Relaxed structures: CH7N7O4

Biaxial strain was applied to CH7N7O4 in the (001) plane. Positive strain is tensile. The atoms and the rest of the lattice relaxed, so that the only stress is the imposed one.

CH7N7O4 (Pc), -0.75% biaxial strain in the (001) plane, relaxed in HSE06+D3 (VASP):
{"group": "Pc", "cell": {"a": 3.451, "b": 7.223, "c": 13.894, "beta": 94.0}, "sites": [["C", "2a", 0.3452, 0.4691, 0.1986], ["H", "2a", 0.0044, 0.2773, 0.0266], ["H", "2a", 0.0928, 0.2138, 0.2014], ["H", "2a", 0.1582, 0.4165, 0.3326], ["H", "2a", 0.3903, 0.1481, 0.0538], ["H", "2a", 0.4063, 0.3767, 0.8202], ["H", "2a", 0.5439, 0.4383, 0.5746], ["H", "2a", 0.6045, 0.2853, 0.6715], ["N", "2a", 0.233, 0.3055, 0.161], ["N", "2a", 0.2691, 0.2739, 0.0634], ["N", "2a", 0.2945, 0.4945, 0.7903], ["N", "2a", 0.5067, 0.4076, 0.6441], ["N", "2a", 0.7865, 0.0367, 0.8235], ["N", "2a", 0.8167, 0.1863, 0.444], ["N", "2a", 0.8927, 0.134, 0.3531], ["O", "2a", 0.6405, 0.1551, 0.8734], ["O", "2a", 0.6744, 0.0892, 0.5044], ["O", "2a", 0.8524, 0.0639, 0.7379], ["O", "2a", 0.9101, 0.3497, 0.4592]]}

CH7N7O4 (Pc), -0.75% biaxial strain in the (001) plane, relaxed in rVV10 (our DFT code):
{"group": "Pc", "cell": {"a": 3.387, "b": 7.298, "c": 13.869, "beta": 94.62}, "sites": [["C", "2a", 0.3484, 0.4685, 0.1984], ["H", "2a", 0.0914, 0.2121, 0.2006], ["H", "2a", 0.158, 0.4166, 0.334], ["H", "2a", 0.382, 0.1449, 0.0507], ["H", "2a", 0.4069, 0.3752, 0.8208], ["H", "2a", 0.5528, 0.4367, 0.5734], ["H", "2a", 0.6069, 0.2841, 0.6717], ["H", "2a", 0.9915, 0.2788, 0.0254], ["N", "2a", 0.2445, 0.3023, 0.161], ["N", "2a", 0.2705, 0.2733, 0.0605], ["N", "2a", 0.295, 0.4943, 0.791], ["N", "2a", 0.5075, 0.4064, 0.6433], ["N", "2a", 0.7866, 0.0366, 0.8236], ["N", "2a", 0.8148, 0.19, 0.4463], ["N", "2a", 0.8982, 0.1369, 0.3531], ["O", "2a", 0.6333, 0.1542, 0.8746], ["O", "2a", 0.6713, 0.0924, 0.5079], ["O", "2a", 0.8566, 0.0649, 0.7366], ["O", "2a", 0.9061, 0.3557, 0.4608]]}

CH7N7O4 (Pc), -0.75% biaxial strain in the (001) plane, relaxed in r2SCAN+D3(BJ) (our DFT code):
{"group": "Pc", "cell": {"a": 3.362, "b": 7.246, "c": 13.892, "beta": 94.43}, "sites": [["C", "2a", 0.3476, 0.4697, 0.1981], ["H", "2a", 0.0918, 0.2139, 0.2007], ["H", "2a", 0.162, 0.415, 0.3322], ["H", "2a", 0.3824, 0.1467, 0.0524], ["H", "2a", 0.4054, 0.3754, 0.8196], ["H", "2a", 0.5485, 0.4351, 0.5741], ["H", "2a", 0.6064, 0.2838, 0.6718], ["H", "2a", 0.994, 0.281, 0.0269], ["N", "2a", 0.2417, 0.3044, 0.161], ["N", "2a", 0.2708, 0.2748, 0.062], ["N", "2a", 0.294, 0.4938, 0.7898], ["N", "2a", 0.5058, 0.4052, 0.6434], ["N", "2a", 0.7874, 0.0345, 0.8244], ["N", "2a", 0.8149, 0.1909, 0.4451], ["N", "2a", 0.8966, 0.1383, 0.3534], ["O", "2a", 0.6339, 0.1509, 0.8743], ["O", "2a", 0.6705, 0.0939, 0.5054], ["O", "2a", 0.8603, 0.0632, 0.7392], ["O", "2a", 0.9085, 0.3546, 0.4599]]}

CH7N7O4 (Pc), -0.75% biaxial strain in the (001) plane, relaxed in r2SCAN+D4 (our DFT code):
{"group": "Pc", "cell": {"a": 3.373, "b": 7.248, "c": 13.906, "beta": 94.41}, "sites": [["C", "2a", 0.3468, 0.4704, 0.1981], ["H", "2a", 0.0928, 0.2144, 0.2008], ["H", "2a", 0.1604, 0.4158, 0.332], ["H", "2a", 0.3879, 0.1468, 0.0534], ["H", "2a", 0.4023, 0.3745, 0.8193], ["H", "2a", 0.5492, 0.4349, 0.5744], ["H", "2a", 0.6053, 0.2833, 0.6719], ["H", "2a", 0.9999, 0.28, 0.0267], ["N", "2a", 0.2411, 0.3051, 0.161], ["N", "2a", 0.2743, 0.2745, 0.0625], ["N", "2a", 0.2921, 0.493, 0.7897], ["N", "2a", 0.5052, 0.4047, 0.6435], ["N", "2a", 0.7858, 0.0333, 0.8242], ["N", "2a", 0.8144, 0.1917, 0.445], ["N", "2a", 0.8956, 0.1391, 0.3534], ["O", "2a", 0.6323, 0.1496, 0.874], ["O", "2a", 0.6706, 0.0946, 0.5051], ["O", "2a", 0.8584, 0.0618, 0.739], ["O", "2a", 0.908, 0.3553, 0.4597]]}

CH7N7O4 (Pc), +0.75% biaxial strain in the (001) plane, relaxed in HSE06+D3 (VASP):
{"group": "Pc", "cell": {"a": 3.503, "b": 7.332, "c": 13.632, "beta": 94.03}, "sites": [["C", "2a", 0.346, 0.4692, 0.1998], ["H", "2a", 0.0068, 0.2716, 0.0265], ["H", "2a", 0.0942, 0.2194, 0.2055], ["H", "2a", 0.1607, 0.4235, 0.3372], ["H", "2a", 0.3918, 0.1488, 0.0558], ["H", "2a", 0.4083, 0.3746, 0.8219], ["H", "2a", 0.5413, 0.4445, 0.5725], ["H", "2a", 0.6044, 0.2906, 0.6696], ["N", "2a", 0.2316, 0.3075, 0.1629], ["N", "2a", 0.2676, 0.272, 0.0639], ["N", "2a", 0.297, 0.4916, 0.7929], ["N", "2a", 0.5086, 0.4122, 0.6432], ["N", "2a", 0.7852, 0.0401, 0.8214], ["N", "2a", 0.8152, 0.1835, 0.442], ["N", "2a", 0.8911, 0.129, 0.3501], ["O", "2a", 0.6435, 0.1553, 0.8736], ["O", "2a", 0.6665, 0.0913, 0.5035], ["O", "2a", 0.8481, 0.0693, 0.7344], ["O", "2a", 0.9142, 0.344, 0.457]]}

CH7N7O4 (Pc), +0.75% biaxial strain in the (001) plane, relaxed in rVV10 (our DFT code):
{"group": "Pc", "cell": {"a": 3.439, "b": 7.408, "c": 13.621, "beta": 94.58}, "sites": [["C", "2a", 0.3499, 0.4684, 0.1996], ["H", "2a", 0.0925, 0.2175, 0.2039], ["H", "2a", 0.1603, 0.4219, 0.3384], ["H", "2a", 0.3832, 0.1469, 0.0515], ["H", "2a", 0.4103, 0.3749, 0.8229], ["H", "2a", 0.5507, 0.4413, 0.5716], ["H", "2a", 0.6073, 0.2891, 0.6706], ["H", "2a", 0.9933, 0.275, 0.0248], ["N", "2a", 0.2429, 0.3046, 0.1624], ["N", "2a", 0.2685, 0.2729, 0.0604], ["N", "2a", 0.2983, 0.4927, 0.7937], ["N", "2a", 0.5113, 0.4108, 0.6429], ["N", "2a", 0.7862, 0.0402, 0.8216], ["N", "2a", 0.8115, 0.1864, 0.4447], ["N", "2a", 0.8964, 0.1316, 0.3505], ["O", "2a", 0.6385, 0.1553, 0.8747], ["O", "2a", 0.6573, 0.0936, 0.5067], ["O", "2a", 0.8532, 0.0699, 0.7332], ["O", "2a", 0.9107, 0.3487, 0.4595]]}

CH7N7O4 (Pc), +0.75% biaxial strain in the (001) plane, relaxed in r2SCAN+D3(BJ) (our DFT code):
{"group": "Pc", "cell": {"a": 3.412, "b": 7.355, "c": 13.66, "beta": 94.39}, "sites": [["C", "2a", 0.3491, 0.4697, 0.1992], ["H", "2a", 0.0934, 0.2191, 0.2034], ["H", "2a", 0.163, 0.42, 0.3362], ["H", "2a", 0.3852, 0.149, 0.0532], ["H", "2a", 0.4066, 0.3751, 0.8216], ["H", "2a", 0.5472, 0.439, 0.5726], ["H", "2a", 0.6056, 0.2881, 0.671], ["H", "2a", 0.9981, 0.2777, 0.0261], ["N", "2a", 0.241, 0.3067, 0.1622], ["N", "2a", 0.2708, 0.2747, 0.0619], ["N", "2a", 0.2965, 0.4925, 0.7924], ["N", "2a", 0.5095, 0.4091, 0.6433], ["N", "2a", 0.785, 0.0366, 0.8222], ["N", "2a", 0.8127, 0.1875, 0.4439], ["N", "2a", 0.8944, 0.134, 0.3511], ["O", "2a", 0.6353, 0.1506, 0.8739], ["O", "2a", 0.6609, 0.0946, 0.5048], ["O", "2a", 0.8549, 0.0661, 0.7357], ["O", "2a", 0.913, 0.348, 0.459]]}

CH7N7O4 (Pc), +0.75% biaxial strain in the (001) plane, relaxed in r2SCAN+D4 (our DFT code):
{"group": "Pc", "cell": {"a": 3.424, "b": 7.357, "c": 13.674, "beta": 94.39}, "sites": [["C", "2a", 0.3482, 0.4703, 0.1992], ["H", "2a", 0.0041, 0.2757, 0.0261], ["H", "2a", 0.0944, 0.2196, 0.2038], ["H", "2a", 0.1616, 0.4213, 0.336], ["H", "2a", 0.3911, 0.1484, 0.0547], ["H", "2a", 0.4039, 0.3738, 0.8211], ["H", "2a", 0.5479, 0.4394, 0.5728], ["H", "2a", 0.6046, 0.2878, 0.6708], ["N", "2a", 0.2402, 0.3073, 0.1624], ["N", "2a", 0.2744, 0.2738, 0.0626], ["N", "2a", 0.2946, 0.4913, 0.7921], ["N", "2a", 0.5089, 0.4088, 0.6432], ["N", "2a", 0.7831, 0.0354, 0.8221], ["N", "2a", 0.8124, 0.1885, 0.4437], ["N", "2a", 0.8932, 0.1349, 0.3509], ["O", "2a", 0.6342, 0.1494, 0.8737], ["O", "2a", 0.661, 0.0957, 0.5044], ["O", "2a", 0.8518, 0.0648, 0.7355], ["O", "2a", 0.9129, 0.3488, 0.4587]]}

CH7N7O4 (Pc), +1.5% biaxial strain in the (001) plane, relaxed in HSE06+D3 (VASP):
{"group": "Pc", "cell": {"a": 3.529, "b": 7.387, "c": 13.514, "beta": 94.01}, "sites": [["C", "2a", 0.3466, 0.4695, 0.2003], ["H", "2a", 0.0083, 0.2691, 0.0266], ["H", "2a", 0.0948, 0.2225, 0.2076], ["H", "2a", 0.162, 0.4267, 0.3393], ["H", "2a", 0.3926, 0.1492, 0.0569], ["H", "2a", 0.4099, 0.3737, 0.8228], ["H", "2a", 0.5409, 0.4471, 0.5715], ["H", "2a", 0.6047, 0.2928, 0.6686], ["N", "2a", 0.2312, 0.3087, 0.1639], ["N", "2a", 0.2673, 0.2713, 0.0643], ["N", "2a", 0.298, 0.4899, 0.7941], ["N", "2a", 0.5099, 0.4142, 0.6427], ["N", "2a", 0.785, 0.0415, 0.8203], ["N", "2a", 0.8132, 0.1823, 0.441], ["N", "2a", 0.8899, 0.1269, 0.3486], ["O", "2a", 0.6469, 0.1555, 0.8737], ["O", "2a", 0.6601, 0.0923, 0.5027], ["O", "2a", 0.8458, 0.0715, 0.7326], ["O", "2a", 0.9153, 0.3411, 0.4561]]}

CH7N7O4 (Pc), +1.5% biaxial strain in the (001) plane, relaxed in rVV10 (our DFT code):
{"group": "Pc", "cell": {"a": 3.464, "b": 7.464, "c": 13.503, "beta": 94.58}, "sites": [["C", "2a", 0.3501, 0.4686, 0.2001], ["H", "2a", 0.0933, 0.2202, 0.2056], ["H", "2a", 0.1613, 0.4241, 0.3404], ["H", "2a", 0.3848, 0.148, 0.0521], ["H", "2a", 0.4113, 0.3748, 0.8241], ["H", "2a", 0.5495, 0.4432, 0.5707], ["H", "2a", 0.6071, 0.2912, 0.6701], ["H", "2a", 0.9951, 0.273, 0.0245], ["N", "2a", 0.2418, 0.306, 0.1631], ["N", "2a", 0.2682, 0.2728, 0.0604], ["N", "2a", 0.2989, 0.4918, 0.795], ["N", "2a", 0.5122, 0.4125, 0.6427], ["N", "2a", 0.7869, 0.042, 0.8206], ["N", "2a", 0.8093, 0.1845, 0.4439], ["N", "2a", 0.8957, 0.129, 0.3492], ["O", "2a", 0.6423, 0.156, 0.8748], ["O", "2a", 0.6504, 0.094, 0.506], ["O", "2a", 0.8526, 0.0724, 0.7315], ["O", "2a", 0.9114, 0.3452, 0.4588]]}

CH7N7O4 (Pc), +1.5% biaxial strain in the (001) plane, relaxed in r2SCAN+D3(BJ) (our DFT code):
{"group": "Pc", "cell": {"a": 3.438, "b": 7.41, "c": 13.551, "beta": 94.35}, "sites": [["C", "2a", 0.3497, 0.4698, 0.1998], ["H", "2a", 0.0004, 0.2763, 0.0258], ["H", "2a", 0.0944, 0.2217, 0.2049], ["H", "2a", 0.1639, 0.422, 0.3381], ["H", "2a", 0.3869, 0.1504, 0.0537], ["H", "2a", 0.4073, 0.3751, 0.8227], ["H", "2a", 0.5467, 0.4407, 0.5719], ["H", "2a", 0.6052, 0.29, 0.6706], ["N", "2a", 0.2405, 0.3081, 0.1628], ["N", "2a", 0.271, 0.2749, 0.0618], ["N", "2a", 0.2974, 0.4919, 0.7936], ["N", "2a", 0.511, 0.4107, 0.6432], ["N", "2a", 0.7844, 0.0378, 0.8212], ["N", "2a", 0.811, 0.1858, 0.4433], ["N", "2a", 0.8934, 0.1318, 0.3499], ["O", "2a", 0.6373, 0.1508, 0.8737], ["O", "2a", 0.6551, 0.0949, 0.5043], ["O", "2a", 0.8526, 0.0676, 0.7339], ["O", "2a", 0.9142, 0.3446, 0.4586]]}

CH7N7O4 (Pc), +1.5% biaxial strain in the (001) plane, relaxed in r2SCAN+D4 (our DFT code):
{"group": "Pc", "cell": {"a": 3.449, "b": 7.412, "c": 13.567, "beta": 94.37}, "sites": [["C", "2a", 0.3487, 0.4704, 0.1996], ["H", "2a", 0.0063, 0.2735, 0.0259], ["H", "2a", 0.0955, 0.2221, 0.2054], ["H", "2a", 0.1626, 0.4236, 0.3378], ["H", "2a", 0.3928, 0.1493, 0.0555], ["H", "2a", 0.4048, 0.3737, 0.8221], ["H", "2a", 0.5471, 0.4415, 0.572], ["H", "2a", 0.604, 0.29, 0.6702], ["N", "2a", 0.2394, 0.3085, 0.163], ["N", "2a", 0.2746, 0.2735, 0.0627], ["N", "2a", 0.2955, 0.4905, 0.7932], ["N", "2a", 0.5102, 0.4107, 0.643], ["N", "2a", 0.7825, 0.0367, 0.8211], ["N", "2a", 0.8109, 0.1869, 0.443], ["N", "2a", 0.8925, 0.1326, 0.3498], ["O", "2a", 0.6363, 0.1495, 0.8736], ["O", "2a", 0.6554, 0.0962, 0.5039], ["O", "2a", 0.8491, 0.0664, 0.7338], ["O", "2a", 0.9142, 0.3456, 0.4582]]}

CH7N7O4 (Pc), +1.5% biaxial strain in the (001) plane, other dimensions held, relaxed in HSE06+D3 (VASP):
{"group": "Pc", "cell": {"a": 3.531, "b": 7.387, "c": 13.764, "beta": 94.17}, "sites": [["C", "2a", 0.3474, 0.4711, 0.2], ["H", "2a", 0.0139, 0.2702, 0.029], ["H", "2a", 0.0963, 0.2237, 0.207], ["H", "2a", 0.1645, 0.4272, 0.3363], ["H", "2a", 0.3953, 0.149, 0.06], ["H", "2a", 0.4074, 0.3719, 0.8204], ["H", "2a", 0.5395, 0.4448, 0.5735], ["H", "2a", 0.6024, 0.2906, 0.6691], ["N", "2a", 0.2334, 0.31, 0.1642], ["N", "2a", 0.2719, 0.2717, 0.0666], ["N", "2a", 0.2977, 0.4885, 0.792], ["N", "2a", 0.5099, 0.4123, 0.6436], ["N", "2a", 0.7779, 0.0376, 0.8204], ["N", "2a", 0.8163, 0.1843, 0.4402], ["N", "2a", 0.8862, 0.1302, 0.3486], ["O", "2a", 0.6405, 0.1521, 0.8725], ["O", "2a", 0.6692, 0.093, 0.5012], ["O", "2a", 0.8342, 0.0664, 0.7338], ["O", "2a", 0.9185, 0.343, 0.4551]]}

CH7N7O4 (Pc), +1.5% biaxial strain in the (001) plane, other dimensions held, relaxed in rVV10 (our DFT code):
{"group": "Pc", "cell": {"a": 3.466, "b": 7.464, "c": 13.739, "beta": 94.69}, "sites": [["C", "2a", 0.3504, 0.4704, 0.1996], ["H", "2a", 0.0034, 0.2695, 0.0276], ["H", "2a", 0.0954, 0.2219, 0.2065], ["H", "2a", 0.1638, 0.4276, 0.3376], ["H", "2a", 0.3914, 0.145, 0.0575], ["H", "2a", 0.4092, 0.3705, 0.8208], ["H", "2a", 0.5487, 0.4433, 0.5718], ["H", "2a", 0.604, 0.2895, 0.6689], ["N", "2a", 0.2432, 0.3069, 0.1642], ["N", "2a", 0.2748, 0.2702, 0.0639], ["N", "2a", 0.2973, 0.4879, 0.7925], ["N", "2a", 0.512, 0.4116, 0.6425], ["N", "2a", 0.7785, 0.0378, 0.8207], ["N", "2a", 0.812, 0.1881, 0.4426], ["N", "2a", 0.8915, 0.1329, 0.3489], ["O", "2a", 0.6362, 0.1519, 0.8741], ["O", "2a", 0.658, 0.0969, 0.5042], ["O", "2a", 0.8378, 0.0675, 0.7326], ["O", "2a", 0.9148, 0.3488, 0.4571]]}

CH7N7O4 (Pc), +1.5% biaxial strain in the (001) plane, other dimensions held, relaxed in r2SCAN+D3(BJ) (our DFT code):
{"group": "Pc", "cell": {"a": 3.44, "b": 7.41, "c": 13.766, "beta": 94.56}, "sites": [["C", "2a", 0.3496, 0.4705, 0.1993], ["H", "2a", 0.0059, 0.2724, 0.0284], ["H", "2a", 0.0964, 0.222, 0.2055], ["H", "2a", 0.1669, 0.4238, 0.3356], ["H", "2a", 0.3917, 0.1472, 0.0582], ["H", "2a", 0.4062, 0.3726, 0.8199], ["H", "2a", 0.544, 0.4414, 0.573], ["H", "2a", 0.6024, 0.2895, 0.6697], ["N", "2a", 0.241, 0.308, 0.1637], ["N", "2a", 0.2753, 0.272, 0.0648], ["N", "2a", 0.297, 0.4897, 0.7914], ["N", "2a", 0.5097, 0.4106, 0.6431], ["N", "2a", 0.7793, 0.035, 0.8214], ["N", "2a", 0.8128, 0.1883, 0.442], ["N", "2a", 0.8905, 0.1345, 0.3497], ["O", "2a", 0.6347, 0.1483, 0.8732], ["O", "2a", 0.6603, 0.097, 0.5024], ["O", "2a", 0.8426, 0.0643, 0.7351], ["O", "2a", 0.9162, 0.3471, 0.4571]]}

CH7N7O4 (Pc), +1.5% biaxial strain in the (001) plane, other dimensions held, relaxed in r2SCAN+D4 (our DFT code):
{"group": "Pc", "cell": {"a": 3.451, "b": 7.412, "c": 13.781, "beta": 94.43}, "sites": [["C", "2a", 0.3489, 0.471, 0.1993], ["H", "2a", 0.0109, 0.2712, 0.0287], ["H", "2a", 0.0973, 0.2226, 0.206], ["H", "2a", 0.166, 0.4249, 0.3355], ["H", "2a", 0.3959, 0.147, 0.0594], ["H", "2a", 0.4035, 0.3714, 0.8194], ["H", "2a", 0.5443, 0.4417, 0.573], ["H", "2a", 0.6015, 0.2892, 0.6694], ["N", "2a", 0.2404, 0.3086, 0.1639], ["N", "2a", 0.2781, 0.2715, 0.0654], ["N", "2a", 0.2955, 0.4887, 0.7912], ["N", "2a", 0.5092, 0.4104, 0.643], ["N", "2a", 0.7771, 0.0342, 0.8212], ["N", "2a", 0.8133, 0.1887, 0.4418], ["N", "2a", 0.8898, 0.1348, 0.3496], ["O", "2a", 0.6317, 0.1471, 0.873], ["O", "2a", 0.6613, 0.0975, 0.5021], ["O", "2a", 0.8399, 0.0634, 0.735], ["O", "2a", 0.9177, 0.3473, 0.4568]]}
